Computed properties of B8N7P (Fmm2)

The starting structure is that of BN (P6_3/mmc), with 1/8 of the N replaced by P in one ordered arrangement.

We optimised the atoms and lattice with plane-wave rev-vdW-DF2 in VASP, keeping the symmetry. We then ran the hybrid HSE06@PBE (GPAW) and GLLB-SC (GPAW) on the result.

Computing times, on virtual CPUs of a shared server
Method | k-points | One run
rev-vdW-DF2 (VASP) | 7×7×7 | not given
GLLB-SC (GPAW) | 7×7×7 | 16 min on 2 CPUs
HSE06@PBE (GPAW) | 4×4×4 | 18 min on 4 CPUs
One run is the wall time to compute the 16-atom cell from scratch, at fixed geometry with those k-points, plus any analysis of its bands, orbitals and charges, which differs between methods.

A machine-learned potential finds that this structure, once disturbed, distorts and gains at least 152 meV per atom. The HSE06@PBE k-mesh misses a band edge, which was reached by a step of 0.29 eV along the rev-vdW-DF2 bands. The formation energy's elemental references include orthorhombic P.

Orthorhombic, Fmm2 (No. 42), with a = 5.216 Å, b = 13.248 Å, c = 9.035 Å
B 8b (1/4, 1/4, 0.125), 8d (0.220, 0, 0.115), 8c (0, 0.2506, 0.375), 4a (0, 0, 0.375), 4a (0, 0, 0.895)
N 8d (0.249, 0, 0.458), 8c (0, 0.2488, 0.042), 4a (0, 0, 0.209), 8b (1/4, 1/4, 0.292)
P 4a (0, 0, 0.708)

Band gap (eV): rev-vdW-DF2 gives 2.08, HSE06@PBE gives 2.93, GLLB-SC gives 3.81
Formation energy (eV/atom): rev-vdW-DF2 gives −0.934
Volume per atom (Å³): rev-vdW-DF2 gives 9.76

In rev-vdW-DF2 the gap is indirect; the valence edge is mainly P p and B p; the conduction edge is mainly B p.